Relaxed structures: InGaPSb

Biaxial strain was applied to InGaPSb in the (0001) plane. Positive strain is tensile. Indices refer to the conventional cell of the ordered crystal (P3m1). The atoms and the rest of the lattice relaxed, so that the only stress is the imposed one.

InGaPSb (P3m1), -2% biaxial strain in the (0001) plane, relaxed in PBE:
{"group": "P3m1", "cell": {"a": 4.188, "c": 7.242}, "sites": [["Ga", "1b", "1/3", "2/3", 0.4783], ["In", "1a", 0, 0, 0.0319], ["P", "1a", 0, 0, 0.3869], ["Sb", "1b", "1/3", "2/3", 0.8508]]}

InGaPSb (P3m1), -1% biaxial strain in the (0001) plane, relaxed in PBE:
{"group": "P3m1", "cell": {"a": 4.23, "c": 7.202}, "sites": [["Ga", "1b", "1/3", "2/3", 0.4777], ["In", "1a", 0, 0, 0.0302], ["P", "1a", 0, 0, 0.3876], ["Sb", "1b", "1/3", "2/3", 0.8525]]}

InGaPSb (P3m1), +1% biaxial strain in the (0001) plane, relaxed in PBE:
{"group": "P3m1", "cell": {"a": 4.316, "c": 7.136}, "sites": [["Ga", "1b", "1/3", "2/3", 0.4771], ["In", "1a", 0, 0, 0.0269], ["P", "1a", 0, 0, 0.3882], ["Sb", "1b", "1/3", "2/3", 0.8557]]}

InGaPSb (P3m1), +2% biaxial strain in the (0001) plane, relaxed in PBE:
{"group": "P3m1", "cell": {"a": 4.359, "c": 7.105}, "sites": [["Ga", "1b", "1/3", "2/3", 0.477], ["In", "1a", 0, 0, 0.0252], ["P", "1a", 0, 0, 0.3885], ["Sb", "1b", "1/3", "2/3", 0.8573]]}

InGaPSb (P3m1), +2% biaxial strain in the (0001) plane, other dimensions held, relaxed in PBE:
{"group": "P3m1", "cell": {"a": 4.359, "c": 7.168}, "sites": [["Ga", "1b", "1/3", "2/3", 0.4776], ["In", "1a", 0, 0, 0.0258], ["P", "1a", 0, 0, 0.3876], ["Sb", "1b", "1/3", "2/3", 0.857]]}
